HfSn3S6Se2 (Cm)

This crystal was built from TiSn3S6Se2 (Cm; itself made from SnS2 by substitution) by replacing Ti by Hf.

The geometry is from PBEsol (GPAW, 550 eV cutoff) under symmetry constraints. Single-point runs followed with GLLB-SC (GPAW). Values from the machine-learned potential MACE-MPA-0 follow a separate relaxation.

Computing times, on virtual CPUs of a shared server
Method | k-points | One run
PBEsol (GPAW) | 5×5×5 | 3.4 min on 8 CPUs
GLLB-SC (GPAW) | 5×5×5 | 4.9 min on 2 CPUs
MACE-MPA-0 | n/a | 1 s on 1 CPU
One run is the wall time to compute the 12-atom cell from scratch, at fixed geometry with those k-points, plus any analysis of its bands, orbitals and charges, which differs between methods.

The formation energy's elemental references include the S8 molecule.

{"space_group": "Cm (No. 8)", "abc_angstrom": [12.695, 7.481, 7.313], "angles": [90, 124.74, 90], "sites": [["S", "2a", 0.3738, 0, 0.1307], ["S", "4b", 0.1242, 0.2599, 0.614], ["S", "2a", 0.8745, 0, 0.1297], ["S", "4b", 0.129, 0.2583, 0.1256], ["Hf", "2a", 0.6133, 0, 0.3508], ["Se", "2a", 0.3717, 0, 0.6327], ["Se", "2a", 0.8763, 0, 0.6436], ["Sn", "2a", 0.6291, 0, 0.8721], ["Sn", "4b", 0.3774, 0.2537, 0.3805]]}

Property | Method and value
Band gap (eV) | PBEsol gives 0.32, GLLB-SC gives 1.17
Formation energy (eV/atom) | PBEsol gives −0.656, MACE-MPA-0 gives −0.646
Volume per atom (Å³) | PBEsol gives 23.78, MACE-MPA-0 gives 24.96
Bulk modulus (GPa) | MACE-MPA-0 gives 33
Harmonic-mean electron mass (m_e) | GLLB-SC gives 0.397

In PBEsol the gap is nearly direct; the valence edge is mainly S p and Se p; the conduction edge is mainly Sn s and S p.

At 0 K, MACE-MPA-0 finds no imaginary vibration at the zone centre.